Relaxed structures from a DFT study of Mg on Be's site in BeO (P63mc)

They can include metastable forms and reference structures, such as a clean host or a free molecule. Learned potentials proposed many of the starting structures, and made any amorphous part.

A periodic cell (Be111MgO112, charge -2), relaxed in r2SCAN:
224
Lattice="-1.3454 11.6517 -4.3705 -9.4179 6.991 4.3705 9.4179 -2.3303 8.741" pbc="T T T"
O 0.007 10.762 -2.754
O -1.357 8.524 -2.723
O -2.721 10.84 -2.717
O -4.082 13.193 -2.718
Be -1.32 10.115 -2.201
Be -2.748 12.393 -2.135
O -0.002 3.333 -0.614
O -1.363 5.496 -0.547
O -2.699 7.779 -0.535
O 0 7.79 -0.539
O -4.046 10.092 -0.531
O -1.356 10.092 -0.528
O 1.353 10.091 -0.531
O -5.39 12.42 -0.532
O -2.727 12.404 -0.478
O -6.72 14.742 -0.537
Mg 0.019 1.563 -0.031
Be -1.353 3.951 0.033
Be -2.694 6.232 0.01
Be 0 6.241 -0.003
Be -4.035 8.548 0.002
Be -1.349 8.554 -0.004
Be 1.351 8.553 -0.005
Be -5.381 10.873 0.002
Be -2.692 10.867 0.015
Be -0.001 10.852 0.008
Be -6.722 13.2 -0.002
Be -4.042 13.204 0.014
Be -1.349 13.2 0.032
Be -8.058 15.518 0.006
Be -5.372 15.524 -0.005
Be -9.362 17.823 0.033
O -1.439 3.943 1.616
O 1.344 4.05 1.556
O -5.379 6.207 1.64
O -0.014 6.255 1.646
O -6.704 8.548 1.627
O -4.026 8.551 1.644
O -8.055 10.891 1.624
O -5.377 10.876 1.648
O -9.419 13.209 1.638
O -6.716 13.207 1.64
O -8.058 15.507 1.65
O -4.061 3.879 1.651
O -2.706 6.239 1.654
O 2.708 6.252 1.654
O -1.348 8.552 1.654
O 1.349 8.55 1.654
O 4.04 8.556 1.655
O -2.694 10.867 1.669
O -0.003 10.853 1.682
O 2.684 10.877 1.652
O -4.042 13.203 1.668
O -1.356 13.195 1.694
O -5.375 15.525 1.651
O -0.14 1.472 1.795
Be -2.661 3.117 2.171
Be -4.028 5.43 2.181
Be -1.344 5.412 2.171
Be 4.03 5.402 2.179
Be 1.343 5.473 2.168
Be -5.356 7.759 2.173
Be -2.685 7.77 2.188
Be -0.004 7.775 2.184
Be 2.695 7.774 2.188
Be -6.721 10.099 2.191
Be -4.039 10.096 2.198
Be -1.349 10.095 2.197
Be 1.341 10.096 2.19
Be 4.023 10.103 2.183
Be -5.383 12.424 2.197
Be -2.697 12.422 2.199
Be -0.001 12.419 2.188
Be -8.065 12.451 2.173
Be -9.418 14.768 2.18
Be -6.722 14.759 2.185
Be -4.039 14.755 2.195
Be -8.092 17.099 2.171
Be 2.35 2.906 2.324
Be 1.367 1.235 2.395
Be 0.412 2.892 2.397
O 4.043 0.773 3.839
O -2.698 3.097 3.844
O 5.405 3.107 3.845
O -6.685 5.387 3.821
O -4.016 5.422 3.832
O -1.345 5.444 3.841
O 1.345 5.438 3.842
O 4.041 5.44 3.846
O -7.878 7.65 3.757
O -5.3 7.742 3.798
O 5.352 7.732 3.834
O -2.667 7.766 3.839
O 0.004 7.768 3.841
O 2.682 7.764 3.842
O -6.73 10.094 3.817
O -4.032 10.091 3.838
O -1.349 10.092 3.849
O 1.333 10.092 3.844
O 3.984 10.09 3.833
O -5.384 12.433 3.836
O -2.696 12.423 3.85
O -0.002 12.422 3.848
O -8.051 12.509 3.798
O -6.713 14.776 3.836
O -4.04 14.757 3.843
O 1.347 0.719 3.969
O -0.046 3.132 3.97
O 2.766 3.144 3.967
Be 4.028 -0.771 4.362
Be 2.68 1.57 4.389
Be 5.375 1.558 4.364
Be -1.362 3.891 4.38
Be 1.359 3.86 4.39
Be 4.068 3.895 4.388
Be -5.358 6.198 4.366
Be -2.678 6.21 4.367
Be 0.003 6.2 4.365
Be 2.689 6.198 4.365
Be 5.372 6.2 4.37
Be -6.637 8.504 4.355
Be -4.01 8.54 4.376
Be -1.336 8.539 4.376
Be 1.342 8.537 4.372
Be 4.022 8.534 4.369
Be 6.684 8.506 4.372
Be -5.396 10.864 4.419
Be -2.7 10.869 4.382
Be -0.008 10.871 4.373
Be 2.67 10.871 4.374
Be 5.326 10.855 4.372
Be -8.061 10.97 4.355
Be -6.715 13.228 4.377
Be -4.044 13.198 4.381
Be -1.348 13.2 4.372
Be 1.346 13.2 4.369
Be -5.379 15.543 4.374
Be -2.692 15.527 4.367
O -6.581 8.456 5.926
O 6.711 -0.768 6.003
O 5.381 1.554 6.023
O 6.727 3.885 6.018
O -5.352 6.178 6.014
O -2.68 6.211 6.027
O 0.004 6.21 6.03
O 2.69 6.209 6.028
O 5.375 6.205 6.025
O -3.993 8.537 6.022
O -1.329 8.541 6.029
O 1.344 8.54 6.027
O 4.025 8.537 6.021
O -5.321 10.906 6.01
O -2.674 10.873 6.025
O -0.001 10.873 6.023
O 2.673 10.868 6.023
O -4.028 13.212 6.023
O -1.344 13.2 6.021
O 1.342 13.193 6.016
O -2.693 15.519 6.003
O 2.697 1.548 6.06
O -1.362 3.892 6.055
O 1.35 3.888 6.063
O 4.063 3.892 6.057
Be -5.348 7.744 6.537
Be -4.063 10.106 6.55
Be 4.036 0.778 6.561
Be 6.727 0.78 6.556
Be -0.005 3.106 6.555
Be 2.704 3.107 6.557
Be 5.391 3.106 6.565
Be 8.07 3.122 6.556
Be -4.03 5.425 6.551
Be -1.343 5.436 6.565
Be 1.346 5.433 6.566
Be 4.04 5.432 6.563
Be 6.727 5.438 6.555
Be -2.68 7.768 6.554
Be 0.004 7.759 6.56
Be 2.69 7.761 6.552
Be 5.375 7.753 6.557
Be -1.347 10.099 6.554
Be 1.338 10.097 6.555
Be 4.02 10.096 6.557
Be -2.694 12.424 6.556
Be -0.002 12.427 6.556
Be 2.69 12.423 6.556
Be -4.042 14.747 6.556
Be -1.345 14.755 6.556
O 7.889 -1.659 8.139
O 4.036 0.771 8.214
O 6.724 0.767 8.195
O -0.003 3.103 8.211
O 2.696 3.103 8.213
O 5.388 3.102 8.214
O -4.03 5.438 8.205
O -1.339 5.442 8.224
O 1.343 5.441 8.224
O 4.038 5.437 8.21
O -2.686 7.768 8.203
O 0.003 7.762 8.216
O 2.692 7.766 8.199
O -1.338 10.098 8.201
O 1.344 10.097 8.201
O -2.689 12.426 8.207
O 0.001 12.425 8.204
O -1.354 14.758 8.195
Be 5.389 1.547 8.75
Be 1.347 3.873 8.734
Be 4.041 3.878 8.739
Be -2.697 6.221 8.735
Be 2.699 6.216 8.738
Be -1.351 8.549 8.734
Be 1.353 8.547 8.735
Be -2.686 10.873 8.737
Be 0 10.877 8.738
Be -1.346 13.21 8.745
Be 0.002 6.214 8.773
O 1.351 3.859 10.368
O -1.359 8.56 10.367
O 0.003 6.216 10.45
Be 2.701 3.092 10.925
Be -1.395 5.408 10.91
Be 1.404 5.4 10.91
Be 0.001 7.834 10.91

A periodic cell (Be51MgO52), relaxed in HSE06:
104
Lattice="6.7271 6.991 0 -2.6908 9.3213 0 4.0363 2.3303 8.741" pbc="T T T"
Be 2.715 10.878 0.002
Be 1.333 13.183 0.001
Be 4.022 13.226 0.002
O -0.001 6.213 1.646
O -1.347 8.547 1.646
O 1.342 8.545 1.646
O 4.036 8.546 1.646
O 5.386 10.878 1.647
O 1.345 3.882 1.651
O 4.032 3.878 1.654
O 2.692 6.216 1.652
O 5.374 6.216 1.651
O -0.001 10.871 1.652
O 2.696 10.877 1.653
O 4.03 13.21 1.653
O 6.726 8.545 1.828
Be 2.689 3.104 2.19
Be 1.344 5.44 2.182
Be 4.032 5.432 2.191
Be 0 7.767 2.182
Be 2.689 7.77 2.182
Be 5.367 7.763 2.232
Be -1.336 10.09 2.232
Be 1.348 10.095 2.182
Be 4.042 10.098 2.182
Be 6.726 10.112 2.232
Be 2.687 12.429 2.19
Be 5.381 12.432 2.182
Be 4.034 14.764 2.181
O 2.691 3.106 3.848
O 1.346 5.441 3.826
O 4.034 5.429 3.846
O 0 7.764 3.831
O 2.687 7.772 3.829
O 1.349 10.095 3.826
O 4.041 10.095 3.831
O 2.686 12.429 3.845
O 5.382 12.431 3.829
O 4.037 14.763 3.828
O 5.365 7.76 3.864
O 8.085 7.755 3.864
O 6.724 10.117 3.866
Be 1.341 3.895 4.372
Be 4.034 3.881 4.395
Be 2.685 6.221 4.36
Be 5.384 6.212 4.371
Be 1.341 8.544 4.366
Be 4.029 8.543 4.378
Be 6.727 8.546 4.369
Be 0.005 10.865 4.371
Be 2.693 10.866 4.358
Be 5.375 10.883 4.378
Be 4.041 13.21 4.357
Be 6.728 13.205 4.366
Be 5.384 15.527 4.378
O 2.68 6.231 5.999
O 5.399 6.221 6.006
O 1.337 8.549 6.016
O 4.034 8.541 6.023
O 9.413 8.529 6.005
O 6.731 8.55 6.02
O 2.69 10.854 5.997
O 5.371 10.88 6.022
O 8.057 10.889 6.006
O 4.055 13.209 5.996
O 6.733 13.207 6.016
O 5.379 15.525 6.022
O 4.035 3.883 6.084
Be 2.636 3.077 6.532
Be 4.037 5.499 6.53
Be 1.34 10.1 6.548
Be 2.744 12.396 6.525
Be 8.077 12.434 6.548
Be 2.681 7.781 6.552
Be 5.389 7.775 6.552
Be 8.065 7.754 6.551
Be 4.036 10.089 6.553
Be 6.716 10.103 6.551
Be 5.394 12.431 6.553
Be 4.036 14.751 6.552
Be 6.726 14.758 6.554
O 4.035 5.659 8.138
O 9.225 9.987 8.14
O 2.883 12.316 8.135
O 6.716 5.416 8.206
O 8.043 7.722 8.204
O 2.665 7.813 8.203
O 5.4 7.797 8.203
O 4.051 10.066 8.201
O 6.69 10.1 8.202
O 5.435 12.428 8.205
O 8.093 12.43 8.203
O 6.728 14.759 8.206
O 8.062 17.107 8.204
Mg 4.037 3.883 8.689
Be 5.397 6.267 8.732
Be 4.041 8.541 8.735
Be 9.364 8.503 8.734
Be 6.727 8.552 8.737
Be 2.729 10.834 8.731
Be 5.373 10.871 8.735
Be 8.016 10.863 8.73
Be 4.096 13.18 8.734
Be 9.408 13.27 8.732

A periodic cell (Be51MgO52, charge -1, net moment 1 μB), relaxed in HSE06:
104
Lattice="6.7271 6.991 0 -2.6908 9.3213 0 4.0363 2.3303 8.741" pbc="T T T"
Be 5.521 6.281 0.041
Be -1.496 8.61 0.038
Be 2.717 10.868 0.004
Be 1.352 13.211 0
O 1.347 3.881 1.659
O 4.032 3.866 1.661
O 0.002 6.2 1.653
O 2.69 6.209 1.657
O 5.348 6.189 1.725
O -1.317 8.518 1.72
O 1.347 8.537 1.657
O 4.037 8.537 1.65
O 0 10.864 1.652
O 2.699 10.868 1.659
O 5.384 10.875 1.656
O 4.033 13.201 1.653
O 6.726 8.582 1.894
Be 2.688 3.093 2.186
Be 1.348 5.436 2.179
Be 4.024 5.418 2.201
Be 0.009 7.751 2.194
Be 2.695 7.76 2.181
Be 5.382 7.75 2.24
Be -1.349 10.077 2.237
Be 1.346 10.086 2.18
Be 4.045 10.087 2.184
Be 2.69 12.425 2.188
Be 5.38 12.428 2.181
Be 4.035 14.768 2.193
Be 6.726 10.121 2.252
O 2.688 3.098 3.844
O 1.347 5.439 3.828
O 0.009 7.75 3.848
O 2.697 7.76 3.833
O 1.348 10.085 3.826
O 4.041 10.088 3.834
O 2.69 12.422 3.841
O 5.384 12.424 3.83
O 4.039 14.756 3.846
O 4.026 5.418 3.862
O 5.364 7.755 3.886
O 8.087 7.751 3.878
O 6.719 10.125 3.887
Be 1.338 3.894 4.372
Be 4.033 3.872 4.392
Be 2.688 6.209 4.37
Be 5.381 6.202 4.382
Be 1.349 8.527 4.362
Be 4.032 8.539 4.39
Be 6.728 8.544 4.379
Be 0.004 10.859 4.375
Be 2.692 10.859 4.359
Be 5.37 10.879 4.391
Be 4.048 13.209 4.356
Be 6.73 13.197 4.372
Be 5.39 15.524 4.386
O 2.686 6.213 6.009
O 5.396 6.213 6.021
O 1.347 8.516 5.994
O 4.032 8.537 6.034
O 6.731 8.546 6.032
O 9.419 8.522 5.997
O 2.69 10.848 5.986
O 5.361 10.876 6.032
O 8.041 10.892 5.989
O 4.072 13.217 5.978
O 6.732 13.198 6.017
O 5.391 15.528 6.032
O 4.037 3.874 6.057
Be 2.625 3.081 6.516
Be 1.343 10.067 6.531
Be 2.758 12.402 6.508
Be 4.041 5.464 6.552
Be 2.688 7.762 6.561
Be 5.389 7.769 6.567
Be 8.082 7.763 6.589
Be 4.017 10.092 6.591
Be 6.708 10.097 6.562
Be 5.393 12.426 6.561
Be 8.074 12.426 6.555
Be 6.73 14.749 6.559
Be 4.048 14.755 6.558
O 9.145 10.039 8.074
O 2.964 12.37 8.066
O 8.062 16.97 8.13
O 6.738 5.434 8.209
O 4.046 5.583 8.163
O 8.068 7.738 8.22
O 2.682 7.766 8.207
O 5.396 7.782 8.211
O 4.017 10.072 8.22
O 6.657 10.096 8.209
O 5.452 12.422 8.209
O 8.085 12.431 8.206
O 6.724 14.732 8.209
Mg 4.038 3.762 8.733
Be 5.393 6.245 8.734
Be 6.747 8.54 8.735
Be 4.032 8.553 8.737
Be 5.335 10.859 8.738
Be 7.989 10.863 8.72
Be 4.118 13.193 8.72
Be 9.427 13.23 8.735
Be 8.066 15.509 8.728

A periodic cell (Be51MgO52, charge -2), relaxed in HSE06:
104
Lattice="6.7271 6.991 0 -2.6908 9.3213 0 4.0363 2.3303 8.741" pbc="T T T"
Be -0.003 6.183 0.001
Be 5.314 6.169 0.019
Be -1.302 8.494 0.022
Be 3.922 8.534 0.013
Be 0.114 10.855 0.022
Be 2.727 10.866 0.004
Be 1.337 13.175 0.002
Be 4.025 13.179 0.017
O 2.68 6.209 1.65
O 1.345 3.87 1.656
O 4.035 3.874 1.661
O -0.003 6.195 1.661
O 5.369 6.203 1.679
O -1.343 8.523 1.685
O 1.327 8.534 1.661
O 4.006 8.542 1.68
O 0.021 10.873 1.688
O 2.699 10.864 1.666
O 5.391 10.858 1.656
O 4.034 13.175 1.682
O 6.724 8.525 1.802
Be 2.692 3.097 2.209
Be 1.342 5.423 2.195
Be 4.026 5.435 2.188
Be -0.005 7.75 2.211
Be 2.672 7.763 2.203
Be 5.361 7.758 2.228
Be -1.336 10.079 2.229
Be 1.351 10.085 2.212
Be 4.042 10.086 2.195
Be 6.731 10.084 2.227
Be 2.689 12.414 2.209
Be 5.38 12.409 2.205
Be 4.031 14.738 2.196
O 2.686 3.101 3.84
O 1.345 5.434 3.83
O 4.027 5.462 3.806
O -0.01 7.749 3.844
O 2.684 7.768 3.836
O 1.348 10.082 3.837
O 4.055 10.082 3.825
O 2.687 12.416 3.838
O 5.386 12.409 3.841
O 4.027 14.747 3.837
O 8.067 7.739 3.853
O 5.365 7.76 3.863
O 6.728 10.097 3.86
Be 1.351 3.879 4.428
Be 4.032 3.912 4.364
Be 2.679 6.22 4.375
Be 5.382 6.207 4.376
Be 1.335 8.54 4.432
Be 4.025 8.537 4.388
Be 6.726 8.538 4.383
Be 2.701 10.85 4.377
Be -0.008 10.852 4.384
Be 5.385 10.866 4.397
Be 4.029 13.189 4.419
Be 6.725 13.192 4.396
Be 5.376 15.512 4.394
O 4.041 4.054 5.928
O 2.676 6.237 6.005
O 5.41 6.241 6.009
O 1.332 8.458 6.011
O 4.041 8.517 6.027
O 6.713 8.543 6.028
O 9.323 8.472 5.963
O 2.776 10.789 5.956
O 5.377 10.861 6.031
O 8.014 10.908 6.011
O 4.093 13.221 6.005
O 6.725 13.194 6.027
O 5.37 15.513 6.03
Be 4.037 5.514 6.508
Be 8.052 7.738 6.547
Be 2.647 7.784 6.549
Be 8.075 12.402 6.544
Be 4.036 14.709 6.548
Be 6.746 14.757 6.549
Be 5.386 7.767 6.555
Be 4.047 10.07 6.551
Be 6.746 10.112 6.552
Be 5.368 12.43 6.553
Be 3.003 2.899 6.69
Be 2.385 12.217 6.688
Be 1.341 10.56 6.757
O 4.043 5.587 8.147
O 6.728 5.414 8.222
O 8.032 7.706 8.217
O 2.674 7.773 8.221
O 5.392 7.767 8.214
O 4.042 10.032 8.219
O 9.102 9.985 8.246
O 6.644 10.087 8.217
O 5.469 12.415 8.223
O 8.091 12.425 8.22
O 6.723 14.739 8.225
O 3.004 12.31 8.255
O 8.056 17.033 8.33
Mg 4.035 3.751 8.632
Be 5.391 6.226 8.732
Be 6.715 8.542 8.735
Be 5.35 10.863 8.74
Be 9.424 13.225 8.73

A periodic cell (Be51MgO52, charge +1, net moment 1 μB), relaxed in HSE06:
104
Lattice="6.7271 6.991 0 -2.6908 9.3213 0 4.0363 2.3303 8.741" pbc="T T T"
Be -0.063 6.228 0.019
Be 5.347 6.179 0.001
Be 1.329 8.531 0.006
Be 3.986 8.533 0.002
Be 0.078 10.827 0.003
Be 2.713 10.873 0.006
Be 5.337 10.982 0.019
Be 1.355 13.17 0.013
Be 4.001 13.236 0.006
Be 1.46 3.876 0.08
Be 2.802 6.255 0.053
O -0.005 6.209 1.647
O 2.692 6.205 1.646
O -1.348 8.547 1.645
O 1.339 8.54 1.649
O 4.03 8.542 1.645
O 5.387 10.882 1.647
O 1.363 3.875 1.67
O 4.037 3.873 1.66
O 5.372 6.214 1.651
O 0.005 10.869 1.655
O 2.698 10.876 1.652
O 4.028 13.21 1.653
O 6.726 8.553 1.802
Be 2.709 3.089 2.217
Be 1.337 5.44 2.196
Be 4.045 5.418 2.201
Be -0.006 7.77 2.189
Be 2.681 7.779 2.188
Be 5.369 7.764 2.221
Be -1.336 10.09 2.227
Be 1.351 10.094 2.188
Be 4.035 10.098 2.185
Be 6.721 10.105 2.241
Be 2.693 12.426 2.198
Be 5.373 12.436 2.196
Be 4.037 14.761 2.183
O 1.343 5.44 3.826
O 4.03 5.428 3.847
O -0.001 7.763 3.832
O 2.683 7.768 3.821
O 1.346 10.094 3.829
O 4.038 10.097 3.827
O 5.382 12.427 3.833
O 4.04 14.758 3.825
O 2.695 3.107 3.862
O 5.365 7.763 3.854
O 8.08 7.758 3.862
O 6.723 10.113 3.863
O 2.685 12.429 3.853
Be 5.392 6.208 4.342
Be 1.339 3.892 4.375
Be 4.037 3.88 4.388
Be 2.678 6.223 4.352
Be 1.337 8.546 4.364
Be 4.021 8.548 4.359
Be 6.726 8.544 4.357
Be 0.003 10.863 4.373
Be 2.689 10.865 4.361
Be 5.372 10.88 4.378
Be 4.043 13.207 4.36
Be 6.724 13.206 4.369
Be 5.385 15.526 4.371
O 2.677 6.232 5.995
O 5.404 6.216 5.98
O 1.332 8.55 6.013
O 4.023 8.541 6.006
O 6.718 8.538 6.021
O 9.407 8.53 6.011
O 2.686 10.859 6.003
O 5.37 10.873 6.025
O 8.05 10.882 6.013
O 4.057 13.209 6.002
O 6.733 13.206 6.018
O 5.379 15.527 6.022
O 4.034 3.9 6.115
Be 4.042 5.517 6.459
Be 8.063 7.75 6.543
Be 2.667 7.788 6.537
Be 5.367 7.764 6.466
Be 1.337 10.1 6.547
Be 4.03 10.089 6.544
Be 6.707 10.092 6.536
Be 9.353 10.065 6.534
Be 2.756 12.394 6.531
Be 5.398 12.426 6.55
Be 8.072 12.432 6.54
Be 4.047 14.746 6.54
Be 6.725 14.757 6.551
O 4.083 5.777 8.123
O 9.223 9.995 8.148
O 2.886 12.322 8.143
O 6.732 5.408 8.214
O 5.295 7.716 8.159
O 8.035 7.72 8.21
O 2.637 7.824 8.201
O 4.047 10.056 8.2
O 6.675 10.06 8.201
O 5.446 12.409 8.206
O 8.113 12.422 8.204
O 6.725 14.753 8.209
O 8.057 17.112 8.206
Mg 4.04 3.915 8.653
Be 2.724 10.839 8.737

A periodic cell (Be51MgO52, charge +2), relaxed in HSE06:
104
Lattice="6.7271 6.991 0 -2.6908 9.3213 0 4.0363 2.3303 8.741" pbc="T T T"
O 0.006 3.131 0.037
Be 0.007 6.178 0.021
Be 2.678 6.203 0.003
Be 2.713 10.869 0.009
Be 1.349 13.166 0.015
Be 4.028 13.218 0.006
Be 1.47 3.938 0.15
Be 5.269 10.947 0.146
O 6.725 9.132 1.182
O -1.349 8.576 1.633
O 3.999 8.57 1.647
O 4.049 3.89 1.685
O 0.003 6.231 1.672
O 2.712 6.248 1.677
O 5.361 6.244 1.652
O 1.327 8.558 1.652
O 0.033 10.889 1.655
O 2.699 10.892 1.663
O 4.024 13.261 1.658
O 1.438 3.996 1.76
O 5.3 10.999 1.752
Be 2.716 3.124 2.233
Be 4.015 5.418 2.196
Be 1.369 5.512 2.232
Be 5.097 7.664 2.244
Be 0.015 7.758 2.195
Be 2.648 7.796 2.188
Be -1.072 9.981 2.248
Be 1.39 10.106 2.187
Be 4.021 10.133 2.228
Be 6.724 10.346 2.236
Be 2.708 12.441 2.192
Be 5.355 12.514 2.233
Be 4.033 14.789 2.179
O -0.002 7.782 3.84
O 2.69 7.778 3.837
O 5.382 7.778 3.787
O 8.063 7.775 3.788
O 1.344 10.093 3.829
O 6.722 10.108 3.816
O 4.045 14.774 3.82
O 2.7 3.098 3.874
O 4.041 5.425 3.938
O 1.341 5.467 3.862
O 4.035 10.088 3.853
O 2.703 12.422 3.855
O 5.388 12.455 3.863
Be 4.05 3.81 4.349
Be 5.446 6.235 4.344
Be 1.333 3.904 4.365
Be 2.638 6.254 4.359
Be 1.341 8.549 4.385
Be 4.021 8.558 4.392
Be 6.727 8.565 4.352
Be 2.694 10.849 4.364
Be 0.007 10.857 4.368
Be 5.365 10.891 4.381
Be 4.057 13.217 4.367
Be 6.723 13.223 4.4
Be 5.384 15.522 4.383
Be 4.043 5.433 5.98
O 2.696 6.202 6.025
O 5.398 6.199 6.005
O 1.353 8.526 6.032
O 4.044 8.507 6.024
O 6.715 8.524 6.002
O 9.393 8.485 5.986
O 2.697 10.82 5.991
O 5.367 10.866 6.02
O 8.023 10.876 5.991
O 4.08 13.209 5.995
O 6.749 13.206 6.038
O 5.375 15.514 6.02
O 4.039 3.85 6.122
Be 9.24 9.989 6.485
Be 1.341 10.072 6.545
Be 2.868 12.319 6.488
Be 5.38 7.749 6.571
Be 8.044 7.722 6.556
Be 2.695 7.758 6.578
Be 4.047 10.053 6.556
Be 6.685 10.08 6.553
Be 5.423 12.419 6.561
Be 8.072 12.418 6.571
Be 4.05 14.735 6.571
Be 6.734 14.75 6.569
O 9.134 9.925 8.098
O 2.974 12.256 8.098
Mg 4.036 3.719 8.161
O 6.714 5.401 8.233
O 2.689 7.746 8.228
O 5.376 7.718 8.225
O 8.022 7.691 8.213
O 4.056 10.016 8.204
O 6.662 10.071 8.203
O 5.455 12.414 8.209
O 8.106 12.41 8.227
O 6.736 14.752 8.221
O 8.063 17.106 8.201
Be 9.336 8.472 8.715
Be 2.755 10.802 8.713
Be 7.987 10.845 8.724
Be 5.365 10.855 8.732
Be 4.122 13.165 8.731

A periodic cell (Be51MgO52, charge +2), relaxed in DD-RSH-CAM:
104
Lattice="6.7271 6.991 0 -2.6908 9.3213 0 4.0363 2.3303 8.741" pbc="T T T"
O 0.004 3.161 0.026
Be 0.007 6.182 0.02
Be 2.68 6.207 0
Be 2.711 10.868 0.008
Be 1.348 13.166 0.011
Be 4.026 13.221 0.007
Be 1.47 3.948 0.148
Be 5.267 10.957 0.147
O -0.003 2.18 1.148
O -1.344 8.57 1.639
O 4.046 3.887 1.684
O 0.005 6.23 1.673
O 2.711 6.247 1.678
O 5.356 6.238 1.655
O 1.33 8.555 1.656
O 4 8.563 1.652
O 0.032 10.881 1.66
O 2.7 10.889 1.665
O 4.022 13.26 1.659
O 1.44 4.001 1.757
O 5.297 11.004 1.751
Be 2.714 3.123 2.232
Be 4.012 5.411 2.19
Be 1.371 5.509 2.232
Be 0.019 7.751 2.195
Be 2.647 7.794 2.189
Be 1.394 10.105 2.188
Be 4.022 10.134 2.229
Be 6.724 10.346 2.225
Be 2.706 12.439 2.191
Be 5.353 12.512 2.233
Be 4.032 14.784 2.182
Be 5.075 7.643 2.26
Be -1.048 9.959 2.265
O -0.002 7.779 3.842
O 2.688 7.776 3.839
O 5.378 7.772 3.79
O 8.07 7.769 3.792
O 1.346 10.091 3.832
O 6.723 10.105 3.808
O 4.045 14.772 3.824
O 2.702 3.096 3.873
O 4.04 5.422 3.938
O 1.341 5.466 3.862
O 4.035 10.088 3.854
O 2.701 12.422 3.854
O 5.387 12.455 3.864
Be 4.049 3.809 4.342
Be 5.446 6.23 4.345
Be 6.728 8.561 4.348
Be 1.333 3.901 4.363
Be 2.636 6.253 4.358
Be 1.34 8.548 4.385
Be 4.019 8.557 4.394
Be 2.695 10.849 4.366
Be 0.01 10.857 4.372
Be 5.367 10.889 4.379
Be 4.057 13.213 4.369
Be 6.723 13.22 4.399
Be 5.385 15.516 4.386
Be 4.041 5.433 5.974
O 2.696 6.203 6.02
O 5.395 6.198 6.002
O 1.352 8.526 6.032
O 4.043 8.51 6.025
O 6.715 8.524 6
O 9.393 8.488 5.988
O 2.699 10.822 5.992
O 5.371 10.864 6.019
O 8.024 10.873 5.99
O 4.08 13.207 5.998
O 6.749 13.204 6.039
O 5.374 15.513 6.023
O 4.038 3.856 6.125
Be 9.237 9.988 6.489
Be 1.342 10.071 6.547
Be 2.87 12.318 6.492
Be 5.379 7.75 6.567
Be 8.044 7.722 6.554
Be 2.695 7.759 6.577
Be 4.049 10.055 6.556
Be 6.686 10.079 6.552
Be 5.424 12.417 6.56
Be 8.073 12.418 6.569
Be 4.048 14.735 6.571
Be 6.734 14.749 6.57
O 9.142 9.929 8.098
O 2.966 12.259 8.098
Mg 4.036 3.745 8.154
O 6.712 5.401 8.236
O 5.381 7.727 8.224
O 8.025 7.693 8.214
O 2.686 7.752 8.227
O 4.055 10.02 8.205
O 6.665 10.075 8.204
O 5.453 12.415 8.21
O 8.107 12.411 8.23
O 6.735 14.752 8.223
O 8.063 17.106 8.203
Be 9.337 8.476 8.712
Be 2.756 10.806 8.713
Be 7.992 10.843 8.724
Be 5.367 10.856 8.733
Be 4.118 13.161 8.73

A periodic cell (Be51MgO52), relaxed in DD-RSH-CAM:
104
Lattice="6.7271 6.991 0 -2.6908 9.3213 0 4.0363 2.3303 8.741" pbc="T T T"
Be 1.334 13.187 0
O 0 6.214 1.649
O -1.345 8.546 1.649
O 1.343 8.544 1.649
O 4.035 8.544 1.649
O 5.386 10.88 1.649
O 1.344 3.884 1.652
O 4.032 3.878 1.654
O 2.691 6.215 1.652
O 5.373 6.215 1.653
O 0.001 10.871 1.652
O 2.696 10.876 1.652
O 4.031 13.21 1.652
O 6.726 8.545 1.826
Be 2.689 3.104 2.186
Be 1.344 5.439 2.184
Be 4.032 5.432 2.188
Be 0 7.767 2.184
Be 2.689 7.768 2.184
Be 5.369 7.763 2.234
Be -1.337 10.091 2.234
Be 1.349 10.096 2.183
Be 4.041 10.098 2.18
Be 6.726 10.11 2.234
Be 2.688 12.429 2.186
Be 5.381 12.433 2.183
Be 4.034 14.763 2.18
O 2.691 3.106 3.846
O 1.344 5.441 3.83
O 4.033 5.431 3.845
O 0 7.766 3.833
O 2.687 7.771 3.831
O 1.348 10.095 3.829
O 4.04 10.096 3.831
O 2.687 12.429 3.842
O 5.382 12.431 3.83
O 4.037 14.762 3.83
O 5.366 7.761 3.865
O 8.084 7.757 3.865
O 6.724 10.115 3.865
Be 1.341 3.893 4.372
Be 4.034 3.882 4.386
Be 2.685 6.22 4.362
Be 5.383 6.212 4.372
Be 1.342 8.545 4.365
Be 4.029 8.544 4.376
Be 6.727 8.546 4.372
Be 0.004 10.867 4.372
Be 2.692 10.867 4.359
Be 5.376 10.882 4.375
Be 4.041 13.209 4.359
Be 6.728 13.207 4.365
Be 5.384 15.528 4.377
O 2.68 6.231 6.001
O 5.395 6.223 6.007
O 1.339 8.549 6.016
O 4.034 8.543 6.021
O 6.729 8.548 6.023
O 9.412 8.529 6.007
O 2.693 10.857 6
O 5.374 10.878 6.021
O 8.058 10.884 6.007
O 4.054 13.208 5.999
O 6.732 13.207 6.016
O 5.38 15.526 6.022
O 4.035 3.883 6.078
Be 2.637 3.077 6.534
Be 4.036 5.499 6.532
Be 1.341 10.1 6.546
Be 2.745 12.397 6.528
Be 8.075 12.433 6.547
Be 4.036 14.752 6.549
Be 2.681 7.782 6.55
Be 5.387 7.776 6.551
Be 8.064 7.754 6.551
Be 4.038 10.09 6.552
Be 6.716 10.1 6.551
Be 5.395 12.43 6.55
Be 6.726 14.758 6.553
O 4.035 5.65 8.14
O 9.232 9.991 8.142
O 2.875 12.321 8.138
O 6.717 5.421 8.205
O 8.045 7.726 8.205
O 2.668 7.811 8.202
O 5.397 7.796 8.203
O 4.052 10.069 8.202
O 6.693 10.098 8.203
O 5.43 12.426 8.203
O 8.09 12.429 8.202
O 6.727 14.759 8.206
O 8.064 17.104 8.203
Mg 4.036 3.883 8.692
Be 5.391 6.269 8.73
Be 4.04 8.546 8.737
Be 6.722 8.548 8.738
Be 9.364 8.506 8.731
Be 2.733 10.838 8.73
Be 5.379 10.87 8.737
Be 8.018 10.857 8.729
Be 4.094 13.179 8.73
Be 6.747 13.206 8.74
Be 9.41 13.27 8.73
Be 8.061 15.553 8.74
